Mg2BeCo5B2 (P4/mbm)

The starting structure is that of Mg2BeIr5B2 (P4/mbm), with Ir replaced by Co.

VASP relaxed the atoms and the lattice in PBE, with PBE PAW potentials (Be, B, Mg, Co), a 520 eV cutoff, Gaussian smearing of 0.1 eV and 3×3×10 k-points along the computed cell's own vectors. The spins are collinear and spin–orbit coupling is left out, so no moment has an orbital part. An atom's moment is the part within a sphere round it, so the atoms' moments needn't add up to the cell's.

Computing times, on virtual CPUs of a shared Intel Xeon server
Method | k-points | Work | Runs | Total CPU time
PBE (VASP) | 3×3×10 | 1 cell of 20 atoms, relaxed | 4 | 83 min
A total includes any relaxation, mostly from another method's geometry, and further runs for band edges, spin states, other properties or references, whose cells and meshes can differ.

The PBE formation energy is against the pure elements, each relaxed by the same method, and has no fitted corrections. In a test on known compounds, such values lay typically 0.05 eV per atom from measured enthalpies, and over 0.18 in one case of ten. It doesn't show whether the crystal is stable against other compounds.

The crystal is tetragonal, P4/mbm (No. 127), with a = 8.610 Å, c = 2.731 Å. These and the sites are of the conventional cell, and the computed one has 20 atoms.

Element | Site | Position | Spin moment in PBE (μB)
Be | 2a | 0, 0, 0 | 0.00
B | 4g | 0.1267, 0.3733, 0 | 0.00
Mg | 4g | 0.3239, 0.1761, 0 | 0.00
Co | 2c | 0, 1/2, 1/2 | 0.00
Co | 8j | 0.0665, 0.2100, 1/2 | 0.00

Net spin moment of the 20-atom cell: PBE gives 0.00 μB
Formation energy: PBE gives −0.239 eV/atom
Volume: PBE gives 10.12 Å³ per atom

In PBE the state given has no atom with a moment of 0.1 μB or more, and no gap or one of under 0.1 eV. Its spins started with sizes of 2.5 μB on Co. The crystal was first relaxed from a start with parallel spins, and two other patterns of signs were then tried at that geometry. Both ended with much the same moments as the first. An order that wasn't tried may lie lower. The relaxation kept the symmetry of the atoms and their starting spins. Any distortions of under 0.02 Å were then averaged out.